Computed properties of SnGeS2 (Pm)

This crystal was built from SnGeTe2 (Pm; itself made from GeTe by substitution) by replacing Te by S.

How was it computed?
PBEsol: plane-wave DFT (VASP), gave the structure
r2SCAN: meta-GGA DFT (GPAW), at the PBEsol geometry
rVV10: plane-wave DFT (Quantum ESPRESSO), relaxed for itself

Computing times, on virtual CPUs of a shared server
Method | k-points | One run
PBEsol (VASP) | 7×7×5 | not given
rVV10 (Quantum ESPRESSO) | 7×7×5 | 2 min on 1 CPU
r2SCAN (GPAW) | 7×7×5 | not given
One run is the wall time to compute the 4-atom cell from scratch, at fixed geometry with those k-points, plus any analysis of its bands, orbitals and charges, which differs between methods.

The cell's proportions changed by 40% as it relaxed. The formation energy's elemental references include the S8 molecule. In PBEsol, the valence edge lies off the points of symmetry and was only roughly located, which at times puts the hole mass 10% or more off.

What does the calculation predict?
Property | Method and value
Band gap (eV) | PBEsol gives 0.35, r2SCAN gives 0.50, rVV10 gives 0.86
Formation energy (eV/atom) | PBEsol gives −0.385, rVV10 gives −0.481
Volume per atom (Å³) | PBEsol gives 21.23, rVV10 gives 23.65
Bulk modulus (GPa) | PBEsol gives 45
Harmonic-mean electron mass (m_e) | PBEsol gives 0.196, r2SCAN gives 0.199
Harmonic-mean hole mass (m_e) | PBEsol gives 0.25, r2SCAN gives 0.22, rVV10 gives 0.53

In PBEsol the gap is indirect; the valence edge is mainly S p and Ge s; the conduction edge is mainly Sn p and Ge p. RevPBE in the program GPAW has no result, as its relaxation didn't settle in 14 steps. The machine-learned potential PET-OMat-S has no result, as it relaxes the crystal to another structure.

What is known of its stability?
The polar vibrations of monochalcogenides of Ge, Sn or Pb are sensitive to the pseudopotential, the basis and, with a narrow gap or none, the k-mesh. Under one functional, two programs can differ on them by tens of cm⁻¹, and even on whether the cell is stable, so a difference between methods needn't come from the functional. At 0 K, PBEsol finds no imaginary vibration at the zone centre.

Where are the atoms?
Monoclinic, Pm (No. 6), with a = 4.099 Å, b = 3.842 Å, c = 5.678 Å, β = 108.2°
Ge 1a (0.039, 0, 0.010)
Sn 1b (0.453, 1/2, 0.477)
S 1a (0.950, 0, 0.574), 1b (0.642, 1/2, 0.981)